Relaxed structures: In3Al3P2As4

One point defect at a time was put into In3Al3P2As4: Al vacancy (next to 4 As); As-on-Al antisite (next to 4 As); Al-on-In antisite (next to 2 As and 2 P). The perfect cell has 24 atoms. Its lattice was held, and the atoms relaxed.

In3Al3P2As4 (C222), relaxed in r2SCAN:
{"group": "C222", "cell": {"a": 5.822, "b": 17.401, "c": 5.822}, "sites": [["Al", "2d", 0, 0, 0.5], ["Al", "4g", 0, 0.1697, 0], ["As", "8l", 0.2264, 0.0853, 0.7467], ["In", "2b", 0, 0.5, 0], ["In", "4h", 0, 0.3286, 0.5], ["P", "4k", 0.25, 0.25, 0.2211]]}

In3Al3P2As4 (C222), relaxed in PBEsol:
{"group": "C222", "cell": {"a": 5.803, "b": 17.374, "c": 5.805}, "sites": [["Al", "2a", 0, 0, 0], ["Al", "4h", 0, 0.1698, 0.5], ["As", "8l", 0.2271, 0.0854, 0.2469], ["In", "2c", 0, 0.5, 0.5], ["In", "4g", 0, 0.3285, 0], ["P", "4k", 0.25, 0.25, 0.7222]]}

A neutral Al vacancy (next to 4 As) in In3Al3P2As4 (C222), 24-atom cell, relaxed in r2SCAN:
23
Lattice="5.8224 0 5.8218 -5.8224 0 5.8218 2.9112 -8.7003 0" pbc="T T T"
P 1.456 -4.35 1.623
Al 2.905 -5.777 2.897
Al 0.006 -2.924 2.897
P 4.385 -4.386 4.202
P -1.474 -4.315 4.202
As 1.558 -7.225 4.388
As 1.353 -1.475 4.388
In 5.896 -5.778 5.796
In -0.068 -5.745 5.843
In 2.979 -2.956 5.843
In -2.985 -2.923 5.796
Al 0 0 5.825
As -1.723 -7.309 7.183
As 4.634 -1.391 7.183
As 4.255 -7.22 7.253
As -1.343 -1.481 7.253
P 1.456 -4.35 7.442
In 0.017 -8.636 8.737
Al 2.921 -5.758 8.745
Al -0.01 -2.942 8.745
In 2.895 -0.064 8.737
As 1.752 -7.31 10.282
As 1.16 -1.39 10.282

A neutral Al vacancy (next to 4 As) in In3Al3P2As4 (C222), 24-atom cell, relaxed in PBEsol:
23
Lattice="5.8029 0 5.8055 -5.8029 0 5.8055 2.9014 -8.6871 0" pbc="T T T"
P 1.451 -4.344 1.606
Al 2.905 -5.781 2.868
Al -0.004 -2.907 2.868
P 4.379 -4.397 4.196
P -1.477 -4.29 4.196
As 1.538 -7.212 4.368
As 1.363 -1.475 4.368
In 5.894 -5.791 5.773
In -0.081 -5.728 5.84
In 2.983 -2.959 5.84
In -2.993 -2.896 5.773
Al 0 0 5.804
As -1.766 -7.345 7.1
As 4.667 -1.342 7.1
As 4.25 -7.216 7.241
As -1.348 -1.471 7.241
P 1.451 -4.344 7.429
In 0.015 -8.588 8.712
Al 2.907 -5.76 8.741
Al -0.005 -2.927 8.741
In 2.887 -0.099 8.712
As 1.811 -7.362 10.311
As 1.091 -1.325 10.311

A neutral As-on-Al antisite (next to 4 As) in In3Al3P2As4 (C222), 24-atom cell, relaxed in r2SCAN:
24
Lattice="5.8224 0 5.8218 -5.8224 0 5.8218 2.9112 -8.7003 0" pbc="T T T"
P 1.456 -4.35 1.627
In -0.004 -8.687 2.912
Al 2.896 -5.719 2.946
Al 0.015 -2.981 2.946
In 2.915 -0.013 2.912
P -1.432 -4.39 4.207
P 4.343 -4.311 4.207
As 1.598 -7.231 4.384
As 1.313 -1.469 4.384
In 0.018 -5.744 5.819
In 5.79 -5.679 5.826
In -2.879 -3.021 5.826
In 2.893 -2.957 5.819
Al 0 0 5.824
As 4.228 -7.215 7.256
As -1.552 -7.144 7.342
As 4.463 -1.556 7.342
As -1.317 -1.485 7.256
P 1.456 -4.35 7.408
Al 2.915 -5.716 8.7
Al -0.004 -2.984 8.7
As 1.521 -7.109 10.133
As 1.39 -1.591 10.133
As 0 0 11.637

A neutral As-on-Al antisite (next to 4 As) in In3Al3P2As4 (C222), 24-atom cell, relaxed in PBEsol:
24
Lattice="5.8029 0 5.8055 -5.8029 0 5.8055 2.9014 -8.6871 0" pbc="T T T"
P 1.451 -4.344 1.612
In -0.003 -8.673 2.903
Al 2.886 -5.706 2.936
Al 0.015 -2.981 2.936
In 2.905 -0.014 2.903
P -1.427 -4.382 4.202
P 4.329 -4.305 4.202
As 1.59 -7.218 4.369
As 1.311 -1.469 4.369
In 0.018 -5.735 5.804
In 5.771 -5.671 5.808
In -2.869 -3.016 5.808
In 2.884 -2.953 5.804
Al 0 0 5.808
As 4.216 -7.202 7.237
As -1.315 -1.485 7.237
As -1.548 -7.139 7.318
As 4.45 -1.548 7.318
P 1.451 -4.344 7.383
Al 2.906 -5.704 8.678
Al -0.004 -2.983 8.678
As 1.518 -7.107 10.11
As 1.384 -1.58 10.11
As 0 0 11.604

A neutral Al-on-In antisite (next to 2 As and 2 P) in In3Al3P2As4 (C222), 24-atom cell, relaxed in r2SCAN:
24
Lattice="5.8224 0 5.8218 -5.8224 0 5.8218 2.9112 -8.7003 0" pbc="T T T"
P 1.457 -4.348 1.626
In 0.005 -8.68 2.94
Al 2.91 -5.747 2.911
Al 0.002 -2.972 2.94
P 4.359 -4.342 4.203
P -1.382 -4.438 4.271
As 1.305 -1.444 4.372
As 1.521 -7.129 4.455
Al 2.884 -8.669 5.819
Al -0.001 -5.721 5.821
In 5.823 -5.715 5.822
In -2.884 -3.009 5.822
In 2.883 -2.969 5.822
Al -5.795 -0.011 5.825
As -1.53 -7.138 7.182
As 4.235 -7.218 7.26
As -1.318 -1.479 7.256
As 4.503 -1.487 7.285
P 1.388 -4.432 7.366
In -0.005 -8.67 8.704
Al 2.913 -5.758 8.733
Al -0.002 -2.979 8.704
As 1.597 -7.227 10.213
As 1.332 -1.522 10.195

A neutral Al-on-In antisite (next to 2 As and 2 P) in In3Al3P2As4 (C222), 24-atom cell, relaxed in PBEsol:
24
Lattice="5.8029 0 5.8055 -5.8029 0 5.8055 2.9014 -8.6871 0" pbc="T T T"
P 1.453 -4.342 1.615
In 0.005 -8.666 2.933
Al 2.9 -5.739 2.903
Al 0.001 -2.971 2.93
P 4.344 -4.335 4.198
P -1.379 -4.43 4.262
As 1.513 -7.117 4.441
As 1.305 -1.442 4.356
Al 2.875 -8.657 5.801
Al -0.001 -5.707 5.805
In 5.804 -5.704 5.805
In -2.873 -3.008 5.806
In 2.872 -2.966 5.805
Al -5.776 -0.013 5.81
As 4.225 -7.207 7.241
As -1.523 -7.126 7.163
As -1.316 -1.478 7.237
P 1.386 -4.423 7.342
As 4.482 -1.486 7.266
In -0.004 -8.656 8.678
Al 2.902 -5.745 8.709
Al -0.001 -2.977 8.681
As 1.588 -7.216 10.184
As 1.332 -1.521 10.167
